Crystal record: InB5N4P2 (P-6m2)

This crystal was derived from AlB5N4P2 (P-6m2; itself made from BN by substitution) by replacing Al by In.

Our DFT code relaxed the cell in r2SCAN+rVV10, with our DFT code's soft PAW datasets, plane waves to 500 eV, Gaussian smearing of 0.1 eV. That geometry also served for the hybrid HSE06 (VASP). A copy was also relaxed with rVV10 (our DFT code).

Computing times, on virtual CPUs of a shared AMD EPYC server
Method | k-points | One run
r2SCAN+rVV10 (our DFT code) | 12×12×2 | 44 s on 1 CPU
r2SCAN+rVV10 (VASP) | 12×12×2 | not given
rVV10 (our DFT code) | 12×12×2 | 32 s on 1 CPU
rSCAN (GPAW) | 12×12×2 | not given
MS-B86bl (VASP) | 12×12×2 | not given
HSE06 (VASP) | 12×12×2 | not given
One run is the wall time to compute the 12-atom cell from scratch, at fixed geometry with those k-points, plus any analysis of its bands, orbitals and charges, which differs between methods. HSE06 (VASP) takes its exact exchange from every second k-point along each axis.

A machine-learned potential finds that this structure, once disturbed, distorts and gains at least 721 meV per atom. The formation energy's elemental references include orthorhombic P. HSE06 tends to make a metal's bands too wide and its moments too large, so a GGA is often nearer to measurement. The density of states is a broadened average over interpolated bands, and can be 20% or more from the value at the Fermi level itself.

The crystal is hexagonal (P-6m2). Its primitive cell in POSCAR format:
InB5N4P2
1.0
3.0366 0 0
-1.5183 2.6298 0
0 0 20.919
B N In P
5 4 1 2
Direct
0.6667 0.3333 0.8432
0.6667 0.3333 0.1568
0 0 0.3277
0.6667 0.3333 0.5
0 0 0.6723
0 0 0.8441
0.3333 0.6667 0
0 0 0.1559
0 0 0.5
0 0 0
0.3333 0.6667 0.3275
0.3333 0.6667 0.6725

Property | r2SCAN+rVV10 | HSE06 | rVV10
Formation energy (eV/atom) | 0.590 | n/a | 0.611
Volume per atom (Å³) | 13.92 | n/a | 14.38
Density of states within 0.4 eV of E_F (states/eV per atom) | 0.13 | 0.07 | 0.16
Highest phonon at Γ (cm⁻¹) | n/a | n/a | 1153

It has no band gap in r2SCAN+rVV10. It has none in HSE06 either. The tight-binding model GFN1-xTB has no result, as it failed a test of convergence.

At 0 K, rVV10 finds it unstable, with imaginary vibration at the zone centre (down to 477i cm⁻¹). In r2SCAN+rVV10 it is unstable against its elements.